WMo4Se10 (Cm)

The starting structure is that of MoSe2 (R3m), with 1/5 of the Mo replaced by W in one ordered arrangement.

Method
Our DFT code relaxed the cell in r2SCAN+D3(BJ), with our DFT code's soft PAW datasets, plane waves to 500 eV, Gaussian smearing of 0.02 eV. That geometry also served for the hybrid HSE06+D3(BJ) (our DFT code). A copy was also relaxed with rVV10 (our DFT code).

Computing times, on virtual CPUs of a shared AMD EPYC server
Method | k-points | One run
r2SCAN+D3(BJ) (our DFT code) | 8×8×8 | 1.9 min on 12 CPUs
r2SCAN+D3(BJ) (VASP) | 8×8×8 | not given
rVV10 (our DFT code) | 8×8×8 | 3.2 min on 6 CPUs
r2SCAN+SOC (our DFT code) | 8×8×8 | 5.3 min on 16 CPUs
HSE06+D3(BJ) (our DFT code) | 5×5×5 | 2.8 min on 12 CPUs
HSEsol (our DFT code) | 5×5×5 | 3.2 min on 12 CPUs
One run is the wall time to compute the 15-atom cell from scratch, at fixed geometry with those k-points, plus any analysis of its bands, orbitals and charges, which differs between methods. Semilocal runs correct the energies, forces and stresses of HSE06+D3(BJ) (our DFT code) and HSEsol (our DFT code) for a coarse k-mesh, and a single run's time leaves them out.

Spin-orbit coupling is left out of the properties listed below, though the crystal holds W. The HSE06+D3(BJ) k-mesh is coarse, which can put its gap about 0.05 eV off.

Structure
The crystal is monoclinic, Cm (No. 8), with a = 13.141 Å, b = 3.304 Å, c = 14.852 Å, β = 107.6°. Its sites are Se 2a (0.4142, 0, 0.0838), 2a (0.6524, 0, 0.0498), 2a (0.0143, 0, 0.2835), 2a (0.2519, 0, 0.2496), 2a (0.6143, 0, 0.4835), 2a (0.8519, 0, 0.4496), 2a (0.2143, 0, 0.6835), 2a (0.4519, 0, 0.6495), 2a (0.8145, 0, 0.8839), 2a (0.0521, 0, 0.8500); Mo 2a (0.0665, 0, 0.1333), 2a (0.6664, 0, 0.3332), 2a (0.2664, 0, 0.5333), 2a (0.8663, 0, 0.7330); W 2a (0.4668, 0, 0.9340).

Properties
Property | Method and value
Band gap (eV) | r2SCAN+D3(BJ) gives 1.02, HSE06+D3(BJ) gives 1.40, rVV10 gives 0.82
Formation energy (eV/atom) | r2SCAN+D3(BJ) gives −0.724, rVV10 gives −0.567
Volume per atom (Å³) | r2SCAN+D3(BJ) gives 20.48, rVV10 gives 21.32
Harmonic-mean hole mass (m_e) | r2SCAN+D3(BJ) gives 0.88, HSE06+D3(BJ) gives 0.81, rVV10 gives 0.94

In r2SCAN+D3(BJ) the gap is indirect; the valence edge is mainly Mo d and Se p.

Stability
At 0 K, the machine-learned potential PET-OMat-S+D3(BJ) finds no imaginary vibration in a supercell of 30 atoms.